Relaxed structures: Ba3Hf2ZrO9

In Ba3Hf2ZrO9, every Ba atom was replaced by Mg or Ca. Each began in the structure of Ba3Hf2ZrO9, and the atoms and the lattice relaxed within its symmetry.

Ba3Hf2ZrO9 (Cmmm), relaxed in HSE06:
{"group": "Cmmm", "cell": {"a": 5.912, "b": 17.737, "c": 4.18}, "sites": [["Ba", "2c", 0, 0.5, 0.5], ["Ba", "4j", 0, 0.1668, 0.5], ["Hf", "4i", 0, 0.3331, 0], ["O", "2d", 0, 0, 0.5], ["O", "4e", 0.25, 0.25, 0], ["O", "4j", 0, 0.3331, 0.5], ["O", "8p", 0.2493, 0.4164, 0], ["Zr", "2a", 0, 0, 0]]}

Ba3Hf2ZrO9 (Cmmm), relaxed in PBEsol:
{"group": "Cmmm", "cell": {"a": 5.891, "b": 17.672, "c": 4.165}, "sites": [["Ba", "2c", 0, 0.5, 0.5], ["Ba", "4j", 0, 0.1668, 0.5], ["Hf", "4i", 0, 0.333, 0], ["O", "2d", 0, 0, 0.5], ["O", "4e", 0.25, 0.25, 0], ["O", "4j", 0, 0.333, 0.5], ["O", "8p", 0.249, 0.4163, 0], ["Zr", "2a", 0, 0, 0]]}

Ba3Hf2ZrO9 (Cmmm), relaxed in r2SCAN:
{"group": "Cmmm", "cell": {"a": 5.921, "b": 17.762, "c": 4.186}, "sites": [["Ba", "2c", 0, 0.5, 0.5], ["Ba", "4j", 0, 0.1669, 0.5], ["Hf", "4i", 0, 0.333, 0], ["O", "2d", 0, 0, 0.5], ["O", "4e", 0.25, 0.25, 0], ["O", "4j", 0, 0.3329, 0.5], ["O", "8p", 0.2487, 0.4162, 0], ["Zr", "2a", 0, 0, 0]]}

Mg3Hf2ZrO9 (Cmmm), unstable to distortion according to a learned potential, relaxed in PBEsol:
{"group": "Cmmm", "cell": {"a": 5.681, "b": 18.038, "c": 3.973}, "sites": [["Hf", "4i", 0, 0.3408, 0], ["Mg", "2c", 0, 0.5, 0.5], ["Mg", "4j", 0, 0.2096, 0.5], ["O", "2d", 0, 0, 0.5], ["O", "4e", 0.25, 0.25, 0], ["O", "4j", 0, 0.3178, 0.5], ["O", "8p", 0.2336, 0.4213, 0], ["Zr", "2a", 0, 0, 0]]}

Mg3Hf2ZrO9 (Cmmm), unstable to distortion according to a learned potential, relaxed in r2SCAN:
{"group": "Cmmm", "cell": {"a": 5.698, "b": 18.088, "c": 3.976}, "sites": [["Hf", "4i", 0, 0.3411, 0], ["Mg", "2c", 0, 0.5, 0.5], ["Mg", "4j", 0, 0.2107, 0.5], ["O", "2d", 0, 0, 0.5], ["O", "4e", 0.25, 0.25, 0], ["O", "4j", 0, 0.318, 0.5], ["O", "8p", 0.2328, 0.4213, 0], ["Zr", "2a", 0, 0, 0]]}

Ca3Hf2ZrO9 (Cmmm), unstable to distortion according to a learned potential, relaxed in PBEsol:
{"group": "Cmmm", "cell": {"a": 5.765, "b": 17.493, "c": 4.059}, "sites": [["Ca", "2c", 0, 0.5, 0.5], ["Ca", "4j", 0, 0.184, 0.5], ["Hf", "4i", 0, 0.335, 0], ["O", "2d", 0, 0, 0.5], ["O", "4e", 0.25, 0.25, 0], ["O", "4j", 0, 0.3203, 0.5], ["O", "8p", 0.2415, 0.4179, 0], ["Zr", "2a", 0, 0, 0]]}

Ca3Hf2ZrO9 (Cmmm), unstable to distortion according to a learned potential, relaxed in r2SCAN:
{"group": "Cmmm", "cell": {"a": 5.783, "b": 17.499, "c": 4.074}, "sites": [["Ca", "2c", 0, 0.5, 0.5], ["Ca", "4j", 0, 0.1823, 0.5], ["Hf", "4i", 0, 0.3347, 0], ["O", "2d", 0, 0, 0.5], ["O", "4e", 0.25, 0.25, 0], ["O", "4j", 0, 0.3215, 0.5], ["O", "8p", 0.2422, 0.4176, 0], ["Zr", "2a", 0, 0, 0]]}
